Relaxed structures: HfTiC2

Films of HfTiC2 with (110) faces were cut to different thicknesses. Each has the bulk's composition, and bare surfaces. Indices refer to the conventional cell of the ordered crystal (P4/mmm). On the cubic axes of the simpler crystal in which Ti and Hf aren't told apart, (110) is of the type {100}. The in-plane lattice was held at the bulk's, and all atoms relaxed.

The (110) surface of HfTiC2 (P4/mmm), 11.2 Å film, relaxed in PBEsol (GPAW):
20
Lattice="4.4677 0 0 0 4.4835 0 0 0 21.9491" pbc="T T F"
C 2.234 2.242 6.439
C 0 0 6.547
Hf 2.234 0 6.506
Ti 0 2.242 6.659
C 2.234 0 8.707
C 0 2.242 8.739
Hf 2.234 2.242 8.747
Ti 0 0 8.759
C 0 0 10.975
Hf 2.234 0 10.975
Ti 0 2.242 10.975
C 2.234 2.242 10.975
Ti 0 0 13.19
C 2.234 0 13.242
C 0 2.242 13.21
Hf 2.234 2.242 13.202
Ti 0 2.242 15.29
C 0 0 15.402
Hf 2.234 0 15.444
C 2.234 2.242 15.51
